Relaxed structures: Rb2Pt3S4

In Rb2Pt3S4, one S atom in 16 was replaced by O or Bi. All runs used one cell of 36 atoms, in which the atoms and the lattice relaxed.

Rb2Pt3S4 (Fmmm), relaxed in HSE06:
{"group": "Fmmm", "cell": {"a": 6.429, "b": 10.889, "c": 13.34}, "sites": [["Pt", "4b", 0, 0, 0.5], ["Pt", "8e", 0.25, 0.25, 0], ["Rb", "8i", 0, 0, 0.1536], ["S", "16m", 0, 0.168, 0.39]]}

Rb2Pt3S4 (Fmmm), relaxed in r2SCAN+rVV10:
{"group": "Fmmm", "cell": {"a": 6.344, "b": 10.894, "c": 12.71}, "sites": [["Pt", "4a", 0, 0, 0], ["Pt", "8e", 0.25, 0.25, 0], ["Rb", "8i", 0, 0, 0.3478], ["S", "16m", 0, 0.1671, 0.1173]]}

O substituting for S in Rb2Pt3S4 (Fmmm), 1 in 16, relaxed in HSE06:
36
Lattice="-6.3896 5.3866 -6.6825 6.3894 5.3866 -6.6827 6.3894 -5.4269 -6.716" pbc="T T T"
S 3.237 3.512 -16.638
S 3.237 7.197 -16.634
Rb 6.408 5.339 -16.005
Rb 0.105 0.012 -13.425
Rb 6.369 0.012 -13.425
Rb 3.237 5.164 -13.395
S 9.627 1.786 -12.89
S 6.311 3.486 -12.85
S 0.067 7.195 -12.885
S 0.164 3.486 -12.85
O 3.237 1.811 -12.443
Pt 9.627 -0.032 -11.412
Pt -1.529 2.663 -11.414
Pt 8.004 2.663 -11.414
Pt 0.082 5.357 -11.416
Pt 6.393 5.357 -11.416
Pt -1.545 8.066 -11.406
Pt 1.651 8.113 -11.402
Pt 3.237 0.065 -11.282
Pt 1.712 2.638 -11.265
Pt 4.763 2.638 -11.265
S 3.238 -1.811 -9.96
S 0.06 3.547 -9.94
S 6.415 3.547 -9.94
S 0.065 7.172 -9.947
S 3.238 1.793 -9.713
Rb -3.152 5.354 -9.362
Rb 6.456 -0.048 -9.323
Rb 3.238 5.427 -9.29
Rb 3.238 -0.036 -6.735
S 0.018 1.808 -6.203
S 3.238 3.584 -6.178
S -3.152 3.742 -6.149
Pt -1.565 2.726 -4.719
Pt 1.631 2.679 -4.723
S 0.021 1.785 -3.264

O substituting for S in Rb2Pt3S4 (Fmmm), 1 in 16, relaxed in PBEsol:
36
Lattice="-6.3498 5.3898 -6.4383 6.3496 5.3898 -6.4385 6.3496 -5.3847 -6.4342" pbc="T T T"
S 3.217 3.572 -15.937
S 3.217 7.247 -15.935
Rb 0.084 0.039 -12.877
Rb 6.351 0.039 -12.878
Rb 3.217 5.236 -12.875
S 0.06 7.203 -12.466
S 9.567 1.826 -12.442
S 0.164 3.502 -12.418
S 6.271 3.502 -12.418
O 3.217 1.82 -12.042
Pt 9.567 0.018 -10.956
Pt -1.519 2.698 -10.967
Pt 7.954 2.698 -10.967
Pt 0.076 5.374 -10.989
Pt 6.359 5.374 -10.989
Pt -1.537 8.081 -10.986
Pt 1.639 8.11 -10.981
Pt 3.217 0.088 -10.841
Pt 1.703 2.66 -10.837
Pt 4.732 2.66 -10.837
S 3.217 -1.769 -9.507
S 0.075 3.574 -9.507
S 6.36 3.574 -9.507
S 0.058 7.185 -9.522
S 3.217 1.821 -9.285
Rb 0.024 -0.014 -8.977
Rb 6.411 -0.014 -8.977
Rb -3.132 5.432 -8.997
Rb 3.217 5.439 -8.977
Rb 3.217 -0.037 -6.435
S 0.025 1.813 -6.028
S 3.217 3.595 -6.006
S -3.132 3.723 -5.98
Pt -1.554 2.72 -4.542
Pt 1.622 2.691 -4.548
S 0.027 1.795 -3.084

O substituting for S in Rb2Pt3S4 (Fmmm), 1 in 16, relaxed in r2SCAN:
36
Lattice="-6.3725 5.4194 -6.5484 6.3722 5.4194 -6.5486 6.3722 -5.4198 -6.5489" pbc="T T T"
S 3.229 3.585 -16.222
S 3.229 7.278 -16.224
Rb 0.091 0.037 -13.111
Rb 6.366 0.037 -13.111
Rb 3.229 5.265 -13.113
S 0.06 7.239 -12.666
S 9.601 1.823 -12.644
S 0.162 3.525 -12.624
S 6.296 3.525 -12.624
O 3.229 1.824 -12.233
Pt -1.525 2.708 -11.157
Pt 7.983 2.708 -11.157
Pt 0.079 5.402 -11.178
Pt 6.379 5.402 -11.178
Pt -1.542 8.123 -11.172
Pt 1.645 8.156 -11.169
Pt 9.601 0.01 -11.145
Pt 3.229 0.084 -11.032
Pt 1.707 2.672 -11.028
Pt 4.75 2.672 -11.028
S 3.229 -1.781 -9.688
S 0.073 3.595 -9.686
S 6.385 3.595 -9.686
S 0.061 7.219 -9.699
S 3.229 1.823 -9.469
Rb 0.021 -0.019 -9.122
Rb 6.437 -0.019 -9.122
Rb -3.144 5.463 -9.132
Rb 3.229 5.464 -9.126
Rb 3.229 -0.038 -6.557
S 0.025 1.819 -6.118
S 3.229 3.617 -6.092
S -3.143 3.748 -6.074
Pt -1.56 2.737 -4.621
Pt 1.628 2.703 -4.624
S 0.024 1.799 -3.15

O substituting for S in Rb2Pt3S4 (Fmmm), 1 in 16, relaxed in r2SCAN+rVV10:
36
Lattice="-6.3125 5.4418 -6.3539 6.3123 5.4418 -6.3541 6.3123 -5.39 -6.3112" pbc="T T T"
S 3.198 7.362 -15.653
S 3.198 3.678 -15.641
Rb 3.198 5.373 -12.713
S 9.511 1.868 -12.279
S 0.157 3.567 -12.289
S 6.239 3.567 -12.289
S 0.047 7.267 -12.33
O 3.198 1.816 -11.925
Pt 9.511 0.071 -10.768
Pt -1.508 2.758 -10.795
Pt 7.905 2.758 -10.795
Pt 0.076 5.437 -10.836
Pt 6.321 5.437 -10.836
Pt -1.532 8.168 -10.833
Pt 1.625 8.178 -10.832
Pt 3.198 0.1 -10.691
Pt 1.695 2.696 -10.706
Pt 4.702 2.696 -10.706
S 0.051 7.248 -9.351
S 3.198 -1.739 -9.31
S 0.098 3.638 -9.34
S 6.299 3.638 -9.34
S 3.198 1.842 -9.139
Rb 3.198 5.484 -8.866
Rb 0.032 0.018 -8.828
Rb 6.365 0.018 -8.828
Rb -3.114 5.679 -8.68
Rb -6.244 5.454 -6.373
Rb 0.016 5.454 -6.373
Rb 3.198 -0.029 -6.303
S 0.038 1.825 -5.976
S 3.198 3.651 -5.954
S -3.114 3.72 -5.948
Pt -1.541 2.737 -4.478
Pt 1.616 2.726 -4.479
S 0.034 1.806 -2.997

Bi substituting for S in Rb2Pt3S4 (Fmmm), 1 in 16, spin-polarized, relaxed in HSE06:
36
Lattice="-6.4457 5.3174 -6.6992 6.4455 5.3174 -6.6994 6.4455 -5.5835 -6.9241" pbc="T T T"
S 3.266 3.195 -16.839
S 3.266 6.823 -16.75
Rb 6.488 5.046 -16.215
Bi 3.266 1.729 -13.475
Rb 3.266 5.59 -13.503
S 9.711 1.599 -12.989
S -0.038 3.438 -12.954
S 6.569 3.438 -12.954
S 0.082 7.082 -12.853
Pt 9.711 -0.274 -11.568
Pt 3.266 -0.148 -11.493
Pt -1.587 2.476 -11.489
Pt 1.566 2.493 -11.547
Pt 4.966 2.493 -11.547
Pt 8.119 2.476 -11.489
Pt 0.053 5.215 -11.43
Pt -1.56 7.915 -11.38
Pt 1.661 7.983 -11.347
S 3.266 -2.067 -10.077
S 3.266 1.698 -10.142
S -0.048 3.391 -9.952
S 6.58 3.391 -9.953
S 0.058 7.022 -9.923
Rb 6.489 -0.271 -9.516
Rb -3.18 5.002 -9.505
Rb 3.266 5.139 -9.43
Rb 3.266 -0.055 -6.88
Rb 0.136 5.296 -6.745
Rb 6.396 5.296 -6.745
S 0.005 1.764 -6.154
S 3.266 3.497 -6.141
S -3.18 3.62 -6.084
Pt 0.034 -0.102 -4.73
Pt 1.646 2.598 -4.681
Pt -1.575 2.665 -4.648
S 0.028 1.704 -3.224

Bi substituting for S in Rb2Pt3S4 (Fmmm), 1 in 16, spin-polarized, relaxed in PBEsol:
36
Lattice="-6.4355 5.3197 -6.4392 6.4353 5.3197 -6.4394 6.4353 -5.4862 -6.5779" pbc="T T T"
S 3.261 3.273 -16.029
S 3.261 6.875 -16.019
Bi 3.261 1.803 -12.995
Rb 3.261 5.561 -12.896
S 9.696 1.602 -12.534
S -0.083 3.497 -12.505
S 6.605 3.497 -12.505
S 0.105 7.107 -12.369
Pt 9.696 -0.235 -11.069
Pt 1.564 2.645 -11.101
Pt 4.958 2.645 -11.101
Pt 3.261 -0.035 -10.967
Pt -1.603 2.512 -11.043
Pt 8.124 2.512 -11.043
Pt 0.063 5.246 -10.951
Pt -1.552 7.89 -10.896
Pt 1.667 8.009 -10.857
S 3.261 1.878 -9.697
S 3.261 -1.936 -9.51
S -0.098 3.423 -9.483
S 6.62 3.423 -9.483
S 0.076 7.044 -9.433
Rb -3.175 4.984 -9.155
Rb 0.048 -0.111 -9.107
Rb 6.474 -0.111 -9.107
Rb 3.261 5.218 -9.019
Rb 3.261 -0.033 -6.596
Rb 0.087 5.265 -6.448
Rb 6.435 5.265 -6.448
S -0.018 1.788 -5.93
S 3.261 3.411 -5.94
S -3.175 3.622 -5.868
Pt 0.023 -0.074 -4.512
Pt 1.638 2.57 -4.457
Pt -1.58 2.689 -4.418
S 0.01 1.725 -2.994

Bi substituting for S in Rb2Pt3S4 (Fmmm), 1 in 16, spin-polarized, relaxed in r2SCAN:
36
Lattice="-6.4489 5.3782 -6.5867 6.4487 5.3782 -6.5869 6.4487 -5.52 -6.7068" pbc="T T T"
S 3.267 3.362 -16.411
S 3.267 6.975 -16.377
Bi 3.268 1.835 -13.225
Rb 3.268 5.638 -13.205
S 9.716 1.657 -12.764
S -0.067 3.542 -12.735
S 6.602 3.542 -12.735
S 0.095 7.17 -12.643
Pt 9.716 -0.195 -11.3
Pt -1.598 2.564 -11.257
Pt 1.564 2.642 -11.323
Pt 4.971 2.642 -11.323
Pt 8.133 2.564 -11.258
Pt 3.268 -0.02 -11.216
Pt 0.061 5.314 -11.194
Pt -1.557 7.997 -11.164
Pt 1.666 8.095 -11.129
S 3.268 1.869 -9.9
S 3.268 -1.935 -9.75
S -0.089 3.5 -9.691
S 6.624 3.5 -9.691
S 0.069 7.135 -9.683
Rb -3.181 5.085 -9.363
Rb 0.042 -0.109 -9.285
Rb 6.493 -0.109 -9.285
Rb 3.268 5.29 -9.226
Rb 3.268 -0.027 -6.726
Rb 0.117 5.311 -6.613
Rb 6.418 5.311 -6.613
S -0.008 1.792 -6.056
S 3.268 3.486 -6.07
S -3.181 3.658 -6.004
Pt 0.026 -0.064 -4.607
Pt 1.644 2.619 -4.577
Pt -1.58 2.717 -4.542
S 0.018 1.756 -3.096

Bi substituting for S in Rb2Pt3S4 (Fmmm), 1 in 16, spin-polarized, relaxed in r2SCAN+rVV10:
36
Lattice="-6.3771 5.3933 -6.3964 6.3769 5.3933 -6.3966 6.3769 -5.5016 -6.4829" pbc="T T T"
S 3.231 3.448 -15.849
S 3.231 7.037 -15.848
Bi 3.231 1.83 -12.876
Rb 3.231 5.61 -12.803
S 9.608 1.684 -12.441
S -0.049 3.576 -12.411
S 6.512 3.576 -12.411
S 0.082 7.189 -12.318
Pt 9.608 -0.15 -10.954
Pt 1.55 2.661 -10.977
Pt 4.912 2.661 -10.977
Pt -1.573 2.595 -10.931
Pt 8.035 2.595 -10.931
Pt 0.058 5.342 -10.862
Pt 3.231 -0.005 -10.847
Pt -1.544 8.032 -10.827
Pt 1.645 8.115 -10.8
S 3.231 1.883 -9.534
S 3.231 -1.913 -9.383
S -0.083 3.535 -9.354
S 6.546 3.535 -9.354
S 0.062 7.155 -9.343
Rb -3.146 5.097 -9.118
Rb 0.04 -0.058 -8.986
Rb 6.423 -0.058 -8.986
Rb 3.231 5.313 -8.932
Rb 3.231 0.011 -6.532
Rb 0.113 5.314 -6.418
Rb 6.349 5.314 -6.418
S 0.004 1.796 -5.921
S 3.231 3.509 -5.937
S -3.146 3.665 -5.874
Pt 0.027 -0.051 -4.465
Pt 1.629 2.639 -4.431
Pt -1.559 2.722 -4.403
S 0.023 1.762 -2.947
